Relaxed structures: Hf5In3

One point defect at a time was put into Hf5In3: In vacancy (next to 10 Hf and 2 In); Hf vacancy (site 3 of 3); B interstitial. The perfect cell has 32 atoms. Its lattice was held, and the atoms relaxed.

Hf5In3 (Cmmm), relaxed in r2SCAN+D3(BJ):
{"group": "Cmmm", "cell": {"a": 8.673, "b": 8.955, "c": 4.389}, "sites": [["Hf", "2a", 0, 0, 0], ["Hf", "4e", 0.25, 0.25, 0], ["Hf", "4j", 0, 0.2371, 0.5], ["In", "2b", 0, 0.5, 0], ["In", "4h", 0.2477, 0.5, 0.5]]}

A neutral In vacancy (next to 10 Hf and 2 In) in Hf5In3 (Cmmm), 32-atom cell, relaxed in r2SCAN:
{"group": "Fmm2", "cell": {"a": 8.819, "b": 18.003, "c": 17.436}, "sites": [["Hf", "8b", 0.25, 0.25, 0.4982], ["Hf", "8c", 0, 0.1183, 0.2483], ["Hf", "8c", 0, 0.119, 0.7508], ["Hf", "8c", 0, 0.1296, 0.4999], ["Hf", "8c", 0, 0.1308, 0.9993], ["Hf", "8d", 0.2428, 0, 0.7441], ["Hf", "16e", 0.2481, 0.1289, 0.125], ["Hf", "16e", 0.2492, 0.1211, 0.3746], ["In", "4a", 0, 0, 0.1224], ["In", "4a", 0, 0, 0.374], ["In", "4a", 0, 0, 0.8769], ["In", "8b", 0.25, 0.25, 0.253], ["In", "8c", 0, 0.2488, 0.6254], ["In", "8c", 0, 0.25, 0.3743], ["In", "8d", 0.2394, 0, 0.5089]]}

A neutral In vacancy (next to 10 Hf and 2 In) in Hf5In3 (Cmmm), 32-atom cell, relaxed in PBEsol:
{"group": "Fmm2", "cell": {"a": 8.729, "b": 17.827, "c": 17.294}, "sites": [["Hf", "8b", 0.25, 0.25, 0.0015], ["Hf", "8c", 0, 0.1183, 0.2518], ["Hf", "8c", 0, 0.1189, 0.7495], ["Hf", "8c", 0, 0.1303, 0.0001], ["Hf", "8c", 0, 0.1306, 0.5003], ["Hf", "8d", 0.2432, 0, 0.7555], ["Hf", "16e", 0.2489, 0.1284, 0.375], ["Hf", "16e", 0.2494, 0.1214, 0.1255], ["In", "4a", 0, 0, 0.1256], ["In", "4a", 0, 0, 0.378], ["In", "4a", 0, 0, 0.6224], ["In", "8b", 0.25, 0.25, 0.2473], ["In", "8c", 0, 0.2491, 0.8741], ["In", "8c", 0, 0.2499, 0.6262], ["In", "8d", 0.2375, 0, 0.9913]]}

A neutral In vacancy (next to 10 Hf and 2 In) in Hf5In3 (Cmmm), 32-atom cell, relaxed in r2SCAN+D3(BJ):
{"group": "Fmm2", "cell": {"a": 8.778, "b": 17.91, "c": 17.346}, "sites": [["Hf", "8b", 0.25, 0.25, 0.0018], ["Hf", "8c", 0, 0.1184, 0.2517], ["Hf", "8c", 0, 0.1189, 0.7493], ["Hf", "8c", 0, 0.1294, 0.9999], ["Hf", "8c", 0, 0.1307, 0.5007], ["Hf", "8d", 0.2422, 0, 0.7563], ["Hf", "16e", 0.2482, 0.1289, 0.3749], ["Hf", "16e", 0.2492, 0.121, 0.1254], ["In", "4a", 0, 0, 0.1259], ["In", "4a", 0, 0, 0.3778], ["In", "4a", 0, 0, 0.623], ["In", "8b", 0.25, 0.25, 0.2469], ["In", "8c", 0, 0.2488, 0.8744], ["In", "8c", 0, 0.2499, 0.1259], ["In", "8d", 0.2392, 0, 0.991]]}

A neutral Hf vacancy (site 3 of 3) in Hf5In3 (Cmmm), 32-atom cell, relaxed in r2SCAN:
{"group": "Fmm2", "cell": {"a": 8.819, "b": 17.436, "c": 18.003}, "sites": [["Hf", "4a", 0, 0, 0.1295], ["Hf", "4a", 0, 0, 0.6321], ["Hf", "4a", 0, 0, 0.8698], ["Hf", "8b", 0.25, 0.25, 0.4982], ["Hf", "8c", 0, 0.2484, 0.881], ["Hf", "8c", 0, 0.2497, 0.6195], ["Hf", "8d", 0.2486, 0, 0.2505], ["Hf", "16e", 0.247, 0.1259, 0.3752], ["Hf", "16e", 0.2483, 0.1234, 0.6256], ["In", "8b", 0.25, 0.25, 0.2491], ["In", "8c", 0, 0.1243, 0.001], ["In", "8c", 0, 0.1246, 0.5001], ["In", "8c", 0, 0.1247, 0.2518], ["In", "8c", 0, 0.1251, 0.7508], ["In", "8d", 0.2461, 0, 0.4966]]}

A neutral Hf vacancy (site 3 of 3) in Hf5In3 (Cmmm), 32-atom cell, relaxed in PBEsol:
{"group": "Fmm2", "cell": {"a": 8.729, "b": 17.294, "c": 17.827}, "sites": [["Hf", "4a", 0, 0, 0.3705], ["Hf", "4a", 0, 0, 0.6301], ["Hf", "4a", 0, 0, 0.868], ["Hf", "8b", 0.25, 0.25, 0.0017], ["Hf", "8c", 0, 0.2483, 0.6191], ["Hf", "8c", 0, 0.2496, 0.8805], ["Hf", "8d", 0.2482, 0, 0.2491], ["Hf", "16e", 0.2466, 0.1254, 0.125], ["Hf", "16e", 0.2485, 0.1235, 0.8745], ["In", "8b", 0.25, 0.25, 0.2507], ["In", "8c", 0, 0.1238, 0.4991], ["In", "8c", 0, 0.124, 0.0001], ["In", "8c", 0, 0.1249, 0.2482], ["In", "8c", 0, 0.1255, 0.7493], ["In", "8d", 0.2458, 0, 0.0033]]}

A neutral Hf vacancy (site 3 of 3) in Hf5In3 (Cmmm), 32-atom cell, relaxed in r2SCAN+D3(BJ):
{"group": "Fmm2", "cell": {"a": 8.778, "b": 17.346, "c": 17.91}, "sites": [["Hf", "4a", 0, 0, 0.3707], ["Hf", "4a", 0, 0, 0.63], ["Hf", "4a", 0, 0, 0.8678], ["Hf", "8b", 0.25, 0.25, 0.0018], ["Hf", "8c", 0, 0.2483, 0.6191], ["Hf", "8c", 0, 0.2497, 0.8804], ["Hf", "8d", 0.248, 0, 0.2493], ["Hf", "16e", 0.2464, 0.1256, 0.1249], ["Hf", "16e", 0.2483, 0.1234, 0.8744], ["In", "8b", 0.25, 0.25, 0.2508], ["In", "8c", 0, 0.1241, 0.4991], ["In", "8c", 0, 0.1242, 0], ["In", "8c", 0, 0.1248, 0.2483], ["In", "8c", 0, 0.1252, 0.7492], ["In", "8d", 0.2457, 0, 0.0034]]}

A neutral B interstitial in Hf5In3 (Cmmm), 32-atom cell, relaxed in r2SCAN:
{"group": "Fmm2", "cell": {"a": 8.819, "b": 17.436, "c": 18.003}, "sites": [["B", "4a", 0, 0, 0.378], ["Hf", "4a", 0, 0, 0.0055], ["Hf", "4a", 0, 0, 0.5063], ["Hf", "8b", 0.25, 0.25, 0.1351], ["Hf", "8b", 0.25, 0.25, 0.3714], ["Hf", "8c", 0, 0.1253, 0.6274], ["Hf", "8c", 0, 0.1254, 0.1286], ["Hf", "8c", 0, 0.129, 0.8793], ["Hf", "8c", 0, 0.1319, 0.3808], ["Hf", "8c", 0, 0.2496, 0.2532], ["Hf", "8d", 0.2398, 0, 0.8826], ["Hf", "8d", 0.2494, 0, 0.6247], ["In", "4a", 0, 0, 0.2502], ["In", "4a", 0, 0, 0.7541], ["In", "8c", 0, 0.2484, 0.0055], ["In", "16e", 0.2494, 0.1252, 0.7538], ["In", "16e", 0.25, 0.125, 0.504]]}

A neutral B interstitial in Hf5In3 (Cmmm), 32-atom cell, relaxed in PBEsol:
{"group": "Fmm2", "cell": {"a": 8.729, "b": 17.294, "c": 17.827}, "sites": [["B", "4a", 0, 0, 0.6272], ["Hf", "4a", 0, 0, 0.4986], ["Hf", "4a", 0, 0, 0.9996], ["Hf", "8b", 0.25, 0.25, 0.134], ["Hf", "8b", 0.25, 0.25, 0.3698], ["Hf", "8c", 0, 0.1253, 0.8767], ["Hf", "8c", 0, 0.1254, 0.3772], ["Hf", "8c", 0, 0.1294, 0.1261], ["Hf", "8c", 0, 0.1322, 0.6247], ["Hf", "8c", 0, 0.2497, 0.752], ["Hf", "8d", 0.2386, 0, 0.1226], ["Hf", "8d", 0.2492, 0, 0.3803], ["In", "4a", 0, 0, 0.251], ["In", "4a", 0, 0, 0.7552], ["In", "8c", 0, 0.2485, 0.9997], ["In", "16e", 0.2495, 0.1253, 0.5013], ["In", "16e", 0.2498, 0.1246, 0.2513]]}

A neutral B interstitial in Hf5In3 (Cmmm), 32-atom cell, relaxed in r2SCAN+D3(BJ):
{"group": "Fmm2", "cell": {"a": 8.778, "b": 17.346, "c": 17.91}, "sites": [["B", "4a", 0, 0, 0.6272], ["Hf", "4a", 0, 0, 0.4988], ["Hf", "4a", 0, 0, 0.9996], ["Hf", "8b", 0.25, 0.25, 0.1337], ["Hf", "8b", 0.25, 0.25, 0.3701], ["Hf", "8c", 0, 0.1254, 0.8766], ["Hf", "8c", 0, 0.1254, 0.3776], ["Hf", "8c", 0, 0.129, 0.126], ["Hf", "8c", 0, 0.1321, 0.6244], ["Hf", "8c", 0, 0.2496, 0.752], ["Hf", "8d", 0.2396, 0, 0.1226], ["Hf", "8d", 0.2493, 0, 0.3804], ["In", "4a", 0, 0, 0.2511], ["In", "4a", 0, 0, 0.7551], ["In", "8c", 0, 0.2484, 0.9997], ["In", "16e", 0.2496, 0.125, 0.2514], ["In", "16e", 0.2499, 0.1252, 0.5012]]}
